Relaxed structures: HfZrN2

Hydrostatic pressure was applied to HfZrN2. The atoms and the lattice relaxed at each pressure.

HfZrN2 (P3m1), relaxed in r2SCAN (GPAW):
{"group": "P3m1", "cell": {"a": 3.163, "c": 21.839}, "sites": [["Hf", "1a", 0, 0, 0.0022], ["Hf", "1c", "2/3", "1/3", 0.1266], ["Hf", "1c", "2/3", "1/3", 0.6279], ["Hf", "1c", "2/3", "1/3", 0.8779], ["N", "1b", "1/3", "2/3", 0.0641], ["N", "1b", "1/3", "2/3", 0.1878], ["N", "1b", "1/3", "2/3", 0.3141], ["N", "1b", "1/3", "2/3", 0.4402], ["N", "1b", "1/3", "2/3", 0.5665], ["N", "1b", "1/3", "2/3", 0.6898], ["N", "1b", "1/3", "2/3", 0.8164], ["N", "1b", "1/3", "2/3", 0.9401], ["Zr", "1a", 0, 0, 0.2516], ["Zr", "1a", 0, 0, 0.5029], ["Zr", "1a", 0, 0, 0.7529], ["Zr", "1c", "2/3", "1/3", 0.3772]]}

HfZrN2 (P3m1), at 3 GPa, relaxed in PBEsol (VASP):
{"group": "P3m1", "cell": {"a": 3.13, "c": 21.58}, "sites": [["Hf", "1a", 0, 0, 0.0021], ["Hf", "1c", "2/3", "1/3", 0.1262], ["Hf", "1c", "2/3", "1/3", 0.6281], ["Hf", "1c", "2/3", "1/3", 0.8781], ["N", "1b", "1/3", "2/3", 0.0639], ["N", "1b", "1/3", "2/3", 0.1872], ["N", "1b", "1/3", "2/3", 0.3139], ["N", "1b", "1/3", "2/3", 0.4402], ["N", "1b", "1/3", "2/3", 0.5669], ["N", "1b", "1/3", "2/3", 0.6898], ["N", "1b", "1/3", "2/3", 0.8169], ["N", "1b", "1/3", "2/3", 0.9402], ["Zr", "1a", 0, 0, 0.2512], ["Zr", "1a", 0, 0, 0.5031], ["Zr", "1a", 0, 0, 0.7531], ["Zr", "1c", "2/3", "1/3", 0.3771]]}

HfZrN2 (P3m1), at 6 GPa, relaxed in PBEsol (VASP):
{"group": "P3m1", "cell": {"a": 3.119, "c": 21.508}, "sites": [["Hf", "1a", 0, 0, 0.0021], ["Hf", "1c", "2/3", "1/3", 0.1262], ["Hf", "1c", "2/3", "1/3", 0.6281], ["Hf", "1c", "2/3", "1/3", 0.8781], ["N", "1b", "1/3", "2/3", 0.0639], ["N", "1b", "1/3", "2/3", 0.1872], ["N", "1b", "1/3", "2/3", 0.3139], ["N", "1b", "1/3", "2/3", 0.4402], ["N", "1b", "1/3", "2/3", 0.5669], ["N", "1b", "1/3", "2/3", 0.6898], ["N", "1b", "1/3", "2/3", 0.8169], ["N", "1b", "1/3", "2/3", 0.9402], ["Zr", "1a", 0, 0, 0.2512], ["Zr", "1a", 0, 0, 0.5031], ["Zr", "1a", 0, 0, 0.7531], ["Zr", "1c", "2/3", "1/3", 0.3771]]}

HfZrN2 (P3m1), at 12 GPa, relaxed in PBEsol (VASP):
{"group": "P3m1", "cell": {"a": 3.099, "c": 21.376}, "sites": [["Hf", "1a", 0, 0, 0.0021], ["Hf", "1c", "2/3", "1/3", 0.1262], ["Hf", "1c", "2/3", "1/3", 0.6281], ["Hf", "1c", "2/3", "1/3", 0.8781], ["N", "1b", "1/3", "2/3", 0.0639], ["N", "1b", "1/3", "2/3", 0.1873], ["N", "1b", "1/3", "2/3", 0.3139], ["N", "1b", "1/3", "2/3", 0.4402], ["N", "1b", "1/3", "2/3", 0.5668], ["N", "1b", "1/3", "2/3", 0.6899], ["N", "1b", "1/3", "2/3", 0.8168], ["N", "1b", "1/3", "2/3", 0.9402], ["Zr", "1a", 0, 0, 0.2512], ["Zr", "1a", 0, 0, 0.5031], ["Zr", "1a", 0, 0, 0.7531], ["Zr", "1c", "2/3", "1/3", 0.3771]]}

HfZrN2 (P3m1), at 12 GPa, relaxed in r2SCAN (GPAW):
{"group": "P3m1", "cell": {"a": 3.12, "c": 21.549}, "sites": [["Hf", "1a", 0, 0, 0.0022], ["Hf", "1c", "2/3", "1/3", 0.1265], ["Hf", "1c", "2/3", "1/3", 0.6279], ["Hf", "1c", "2/3", "1/3", 0.8779], ["N", "1b", "1/3", "2/3", 0.0642], ["N", "1b", "1/3", "2/3", 0.1879], ["N", "1b", "1/3", "2/3", 0.3141], ["N", "1b", "1/3", "2/3", 0.4401], ["N", "1b", "1/3", "2/3", 0.5663], ["N", "1b", "1/3", "2/3", 0.6899], ["N", "1b", "1/3", "2/3", 0.8163], ["N", "1b", "1/3", "2/3", 0.9401], ["Zr", "1a", 0, 0, 0.2515], ["Zr", "1a", 0, 0, 0.5029], ["Zr", "1a", 0, 0, 0.7529], ["Zr", "1c", "2/3", "1/3", 0.3772]]}
